Relaxed structures: MgScAlO4

In MgScAlO4 at 4 GPa, every Mg atom was replaced by Zn or Sn. Each began in the structure of MgScAlO4, and the atoms and the lattice relaxed at 4 GPa within its symmetry.

ZnScAlO4 (R3m), at 4 GPa, relaxed in PBEsol (VASP):
{"group": "R3m", "cell": {"a": 3.196, "c": 25.105}, "sites": [["Al", "3a", 0, 0, 0.2141], ["O", "3a", 0, 0, 0.1394], ["O", "3a", 0, 0, 0.2882], ["O", "3a", 0, 0, 0.7023], ["O", "3a", 0, 0, 0.8818], ["Sc", "3a", 0, 0, 0.9946], ["Zn", "3a", 0, 0, 0.7793]]}

SnScAlO4 (R3m), at 4 GPa, relaxed in PBEsol (VASP):
{"group": "R3m", "cell": {"a": 3.179, "c": 28.569}, "sites": [["Al", "3a", 0, 0, 0.7791], ["O", "3a", 0, 0, 0.1147], ["O", "3a", 0, 0, 0.3092], ["O", "3a", 0, 0, 0.7149], ["O", "3a", 0, 0, 0.8466], ["Sc", "3a", 0, 0, 0.0113], ["Sn", "3a", 0, 0, 0.2245]]}
